Relaxed structures: WTiSe4

In WTiSe4, one W atom in 4 was replaced by Sc or Nb. All runs used one cell of 24 atoms, in which the atoms and the lattice relaxed.

WTiSe4 (P-6m2), relaxed in rev-vdW-DF2 (Quantum ESPRESSO):
{"group": "P-6m2", "cell": {"a": 3.382, "c": 12.901}, "sites": [["Se", "2h", "1/3", "2/3", 0.3718], ["Se", "2i", "2/3", "1/3", 0.127], ["Ti", "1c", "1/3", "2/3", 0], ["W", "1f", "2/3", "1/3", 0.5]]}

Sc substituting for W in WTiSe4 (P-6m2), 1 in 4, relaxed in rev-vdW-DF2 (Quantum ESPRESSO):
{"group": "P-6m2", "cell": {"a": 6.882, "c": 12.738}, "sites": [["Sc", "1b", 0, 0, 0.5], ["Se", "2g", 0, 0, 0.1273], ["Se", "2h", "1/3", "2/3", 0.3756], ["Se", "6n", 0.0002, 0.5001, 0.1273], ["Se", "6n", 0.3436, 0.1718, 0.3682], ["Ti", "1c", "1/3", "2/3", 0], ["Ti", "3j", 0.3333, 0.1667, 0], ["W", "3k", 0.5061, 0.0123, 0.5]]}

Nb substituting for W in WTiSe4 (P-6m2), 1 in 4, relaxed in rev-vdW-DF2 (Quantum ESPRESSO):
{"group": "P-6m2", "cell": {"a": 6.811, "c": 12.827}, "sites": [["Nb", "1b", 0, 0, 0.5], ["Se", "2g", 0, 0, 0.1272], ["Se", "2h", "1/3", "2/3", 0.3728], ["Se", "6n", 0.0001, 0.5, 0.1272], ["Se", "6n", 0.3379, 0.1689, 0.3704], ["Ti", "1c", "1/3", "2/3", 0], ["Ti", "3j", 0.3332, 0.1666, 0], ["W", "3k", 0.5014, 0.0028, 0.5]]}
